Relaxed structures: Ti2CoIn

In Ti2CoIn, one Co atom in 6 was replaced by Al or Fe. All runs used one cell of 24 atoms, in which the atoms and the lattice relaxed.

Ti2CoIn (P-1), relaxed in r2SCAN+rVV10:
{"group": "P-1", "cell": {"a": 3.075, "b": 6.443, "c": 6.911, "alpha": 83.38, "beta": 89.99, "gamma": 76.19}, "sites": [["Co", "2i", 0.4049, 0.1903, 0.4228], ["In", "2i", 0.3809, 0.2385, 0.0336], ["Ti", "2i", 0.0564, 0.8872, 0.3115], ["Ti", "2i", 0.2348, 0.5303, 0.6652]]}

Al substituting for Co in Ti2CoIn (P-1), 1 in 6, relaxed in r2SCAN:
24
Lattice="0.6814 -3.1064 -6.8615 -6.3224 4.7098 -0.1513 6.2922 4.6689 0.1212" pbc="T T T"
In -0.798 -1.529 -6.687
In -0.872 4.75 -6.707
In -0.935 1.54 -6.643
Ti 0.913 3.16 -4.789
Ti 1.191 6.22 -4.839
Ti 3.553 4.685 -4.684
Ti 1.286 0.056 -4.579
Ti 3.645 1.504 -4.621
Ti -2.372 3.169 -4.552
Co -0.832 4.912 -3.996
Co -0.936 1.185 -3.859
Al 5.512 3.158 -3.81
Co -4.857 2.915 -3.07
Co 1.484 4.719 -2.964
Co 1.441 1.846 -2.87
Ti -3.265 4.71 -2.462
Ti -3.041 1.577 -2.36
Ti -0.603 3.173 -2.258
Ti 3.235 3.175 -2.288
Ti -0.099 0.139 -1.962
Ti -0.447 6.135 -2.031
In 1.441 4.682 -0.257
In 1.468 7.747 -0.292
In 1.702 1.639 -0.118

Al substituting for Co in Ti2CoIn (P-1), 1 in 6, relaxed in PBEsol:
24
Lattice="0.6838 -3.0759 -6.8219 -6.2673 4.6745 -0.1477 6.2285 4.6218 0.1124" pbc="T T T"
In -0.805 -1.514 -6.654
In -0.871 4.71 -6.667
In -0.931 1.526 -6.606
Ti 0.919 3.124 -4.768
Ti 1.195 6.17 -4.816
Ti 3.506 4.639 -4.656
Ti 1.281 0.056 -4.58
Ti 3.594 1.494 -4.599
Ti -2.356 3.14 -4.535
Co -0.827 4.876 -3.974
Co -0.903 1.205 -3.854
Al 5.46 3.125 -3.801
Co -4.805 2.92 -3.047
Co 1.43 1.798 -2.85
Co 1.459 4.68 -2.944
Ti -3.011 1.561 -2.351
Ti -3.211 4.675 -2.439
Ti 3.206 3.146 -2.278
Ti -0.591 3.142 -2.236
Ti -0.453 6.091 -2.009
Ti -0.123 0.134 -1.944
In 1.433 4.641 -0.261
In 1.463 7.685 -0.294
In 1.683 1.619 -0.124

Al substituting for Co in Ti2CoIn (P-1), 1 in 6, relaxed in r2SCAN+rVV10:
24
Lattice="0.6759 -3.0926 -6.8348 -6.3018 4.7005 -0.159 6.2621 4.6465 0.1234" pbc="T T T"
In -0.794 -1.518 -6.658
In -0.879 4.739 -6.688
In -0.947 1.535 -6.621
Ti 0.893 3.147 -4.782
Ti 1.172 6.205 -4.838
Ti 3.518 4.655 -4.665
Ti 1.275 0.056 -4.568
Ti 3.622 1.499 -4.612
Ti -2.371 3.162 -4.541
Co -0.835 4.9 -3.988
Co -0.947 1.178 -3.844
Al 5.483 3.142 -3.79
Co -4.836 2.909 -3.068
Co 1.476 4.707 -2.961
Co 1.429 1.841 -2.861
Ti -3.255 4.703 -2.456
Ti -3.023 1.576 -2.343
Ti 3.223 3.164 -2.27
Ti -0.601 3.167 -2.246
Ti -0.456 6.118 -2.022
Ti -0.096 0.139 -1.947
In 1.426 4.667 -0.261
In 1.457 7.721 -0.297
In 1.7 1.641 -0.119

Fe substituting for Co in Ti2CoIn (P-1), 1 in 6, relaxed in r2SCAN:
24
Lattice="0.7575 -3.1446 -6.9035 -6.1694 4.7067 -0.0374 6.167 4.7036 0.0478" pbc="T T T"
In -0.692 -1.553 -6.666
In -0.829 4.707 -6.67
In -0.716 1.552 -6.646
Ti 1.214 -0.06 -4.774
Ti 1.181 6.322 -4.783
Ti 1.101 3.144 -4.696
Ti 3.687 1.648 -4.611
Ti 3.694 4.651 -4.614
Ti -2.185 3.111 -4.514
Co -0.738 1.331 -3.958
Co -0.778 4.933 -3.964
Fe 5.353 3.14 -3.908
Co -4.625 3.122 -2.962
Co 1.547 1.345 -2.937
Co 1.509 4.927 -2.944
Ti 2.969 3.156 -2.366
Ti -2.933 1.612 -2.284
Ti -2.931 4.619 -2.293
Ti -0.36 3.12 -2.199
Ti -0.442 -0.059 -2.113
Ti -0.475 6.331 -2.122
In 1.461 4.713 -0.255
In 1.597 1.558 -0.216
In 1.451 7.818 -0.225

Fe substituting for Co in Ti2CoIn (P-1), 1 in 6, relaxed in PBEsol:
24
Lattice="0.7609 -3.1139 -6.8582 -6.1159 4.6625 -0.0291 6.1161 4.6628 0.0365" pbc="T T T"
In -0.692 -1.54 -6.62
In -0.718 1.537 -6.609
In -0.808 4.665 -6.626
Ti 1.2 6.256 -4.757
Ti 1.23 -0.05 -4.744
Ti 1.118 3.113 -4.683
Ti 3.669 1.617 -4.579
Ti 3.677 4.623 -4.58
Ti -2.206 3.086 -4.501
Co -0.72 1.354 -3.939
Fe 5.321 3.11 -3.894
Co -0.751 4.857 -3.944
Co 1.526 1.379 -2.915
Co -4.591 3.087 -2.937
Co 1.497 4.849 -2.921
Ti -2.906 1.587 -2.274
Ti 2.999 3.129 -2.333
Ti -2.914 4.593 -2.285
Ti -0.375 3.099 -2.172
Ti -0.45 -0.048 -2.098
Ti -0.482 6.265 -2.106
In 1.584 1.546 -0.215
In 1.466 4.674 -0.25
In 1.46 7.75 -0.228

Fe substituting for Co in Ti2CoIn (P-1), 1 in 6, relaxed in r2SCAN+rVV10:
24
Lattice="0.7484 -3.135 -6.879 -6.1397 4.6909 -0.0415 6.1387 4.6897 0.0523" pbc="T T T"
In -0.693 -1.547 -6.641
In -0.718 1.546 -6.622
In -0.832 4.691 -6.647
Ti 1.209 -0.059 -4.761
Ti 1.168 6.301 -4.773
Ti 1.09 3.134 -4.686
Ti 3.665 1.641 -4.597
Ti 3.667 4.641 -4.604
Ti -2.183 3.099 -4.501
Co -0.775 4.914 -3.952
Co -0.739 1.323 -3.944
Fe 5.32 3.137 -3.889
Co -4.607 3.107 -2.956
Co 1.54 1.344 -2.924
Co 1.505 4.913 -2.934
Ti 2.962 3.147 -2.352
Ti -2.916 1.607 -2.271
Ti -2.917 4.602 -2.282
Ti -0.357 3.109 -2.183
Ti -0.437 -0.057 -2.097
Ti -0.476 6.309 -2.109
In 1.457 4.699 -0.254
In 1.593 1.553 -0.213
In 1.444 7.792 -0.225
